Hg2Mg3S2Se3 (R3m)

Hg2Mg3S2Se3 was modelled from Hg2Zn3S2Se3 (R3m; itself made from ZnSe by substitution) by replacing Zn by Mg.

VASP relaxed the cell in PBEsol, with PBE PAW potentials (Mg, S, Se, Hg), a 450 eV cutoff, Gaussian smearing of 0.02 eV. That geometry also served for r2SCAN (VASP). A copy was also relaxed with the machine-learned potential PET-OMat-S.

Computing times, on virtual CPUs of a shared server
Method | k-points | One run
PBEsol (VASP) | 7×7×2 | 2.1 min on 1 CPU
r2SCAN (VASP) | 7×7×2 | 9.5 min on 4 CPUs
PET-OMat-S | n/a | under 1 s on 1 CPU
One run is the wall time to compute the 10-atom cell from scratch, at fixed geometry with those k-points, plus any analysis of its bands, orbitals and charges, which differs between methods.

Spin-orbit coupling is left out of the properties listed below, though the crystal holds Hg. The formation energy's elemental references include the S8 molecule.

{"space_group": "R3m (No. 160, hexagonal axes)", "abc_angstrom": [4.186, 4.186, 51.073], "angles": [90, 90, 120], "sites": [["S", "3a", 0, 0, 0.3495], ["S", "3a", 0, 0, 0.1489], ["Mg", "3a", 0, 0, 0.0027], ["Mg", "3a", 0, 0, 0.3974], ["Mg", "3a", 0, 0, 0.6023], ["Se", "3a", 0, 0, 0.7471], ["Se", "3a", 0, 0, 0.5518], ["Se", "3a", 0, 0, 0.9523], ["Hg", "3a", 0, 0, 0.7993], ["Hg", "3a", 0, 0, 0.1985]]}

At 0 K, PET-OMat-S finds no imaginary vibration in a supercell of 40 atoms.

Property | PBEsol | PET-OMat-S | r2SCAN
Band gap (eV) | 0.21 | n/a | 0.60
Formation energy (eV/atom) | −0.827 | −0.831 | n/a
Volume per atom (Å³) | 25.84 | 26.91 | n/a
Bulk modulus (GPa) | n/a | 46 | n/a

The PBEsol gap is so narrow that the bands may be crossed or inverted.